Relaxed structures: Sc2Au2Cd3

Biaxial strain was applied to Sc2Au2Cd3 in the (0001) plane. Positive strain is tensile. Indices refer to the conventional cell of the ordered crystal (R-3m). The atoms and the rest of the lattice relaxed, so that the only stress is the imposed one.

Sc2Au2Cd3 (R-3m), relaxed in r2SCAN (VASP):
{"group": "R-3m", "cell": {"a": 4.813, "c": 21.595}, "sites": [["Au", "6c", 0, 0, 0.2644], ["Cd", "3a", 0, 0, 0], ["Cd", "6c", 0, 0, 0.1361], ["Sc", "6c", 0, 0, 0.3947]]}

Sc2Au2Cd3 (R-3m), relaxed in PBEsol (VASP):
{"group": "R-3m", "cell": {"a": 4.772, "c": 21.265}, "sites": [["Au", "6c", 0, 0, 0.2657], ["Cd", "3a", 0, 0, 0], ["Cd", "6c", 0, 0, 0.1363], ["Sc", "6c", 0, 0, 0.3971]]}

Sc2Au2Cd3 (R-3m), -1.2% biaxial strain in the (0001) plane, relaxed in r2SCAN (VASP):
{"group": "R-3m", "cell": {"a": 4.755, "c": 21.792}, "sites": [["Au", "6c", 0, 0, 0.2639], ["Cd", "3a", 0, 0, 0], ["Cd", "6c", 0, 0, 0.1364], ["Sc", "6c", 0, 0, 0.3941]]}

Sc2Au2Cd3 (R-3m), -1.2% biaxial strain in the (0001) plane, relaxed in PBEsol (VASP):
{"group": "R-3m", "cell": {"a": 4.715, "c": 21.46}, "sites": [["Au", "6c", 0, 0, 0.2651], ["Cd", "3a", 0, 0, 0], ["Cd", "6c", 0, 0, 0.1365], ["Sc", "6c", 0, 0, 0.3963]]}

Sc2Au2Cd3 (R-3m), -2.4% biaxial strain in the (0001) plane, relaxed in r2SCAN (VASP):
{"group": "R-3m", "cell": {"a": 4.697, "c": 22.027}, "sites": [["Au", "6c", 0, 0, 0.2632], ["Cd", "3a", 0, 0, 0], ["Cd", "6c", 0, 0, 0.1366], ["Sc", "6c", 0, 0, 0.3933]]}

Sc2Au2Cd3 (R-3m), -2.4% biaxial strain in the (0001) plane, relaxed in PBEsol (VASP):
{"group": "R-3m", "cell": {"a": 4.657, "c": 21.7}, "sites": [["Au", "6c", 0, 0, 0.2642], ["Cd", "3a", 0, 0, 0], ["Cd", "6c", 0, 0, 0.1367], ["Sc", "6c", 0, 0, 0.3952]]}

Sc2Au2Cd3 (R-3m), -3.6% biaxial strain in the (0001) plane, relaxed in r2SCAN (VASP):
{"group": "R-3m", "cell": {"a": 4.639, "c": 22.334}, "sites": [["Au", "6c", 0, 0, 0.2622], ["Cd", "3a", 0, 0, 0], ["Cd", "6c", 0, 0, 0.1369], ["Sc", "6c", 0, 0, 0.3922]]}

Sc2Au2Cd3 (R-3m), -3.6% biaxial strain in the (0001) plane, relaxed in PBEsol (VASP):
{"group": "R-3m", "cell": {"a": 4.6, "c": 22.024}, "sites": [["Au", "6c", 0, 0, 0.263], ["Cd", "3a", 0, 0, 0], ["Cd", "6c", 0, 0, 0.1369], ["Sc", "6c", 0, 0, 0.3936]]}

Sc2Au2Cd3 (R-3m), -3.6% biaxial strain in the (0001) plane, other dimensions held, relaxed in r2SCAN (VASP):
{"group": "R-3m", "cell": {"a": 4.639, "c": 21.6}, "sites": [["Au", "6c", 0, 0, 0.264], ["Cd", "3a", 0, 0, 0], ["Cd", "6c", 0, 0, 0.1368], ["Sc", "6c", 0, 0, 0.3957]]}

Sc2Au2Cd3 (R-3m), -3.6% biaxial strain in the (0001) plane, other dimensions held, relaxed in PBEsol (VASP):
{"group": "R-3m", "cell": {"a": 4.6, "c": 21.266}, "sites": [["Au", "6c", 0, 0, 0.2654], ["Cd", "3a", 0, 0, 0], ["Cd", "6c", 0, 0, 0.137], ["Sc", "6c", 0, 0, 0.3981]]}
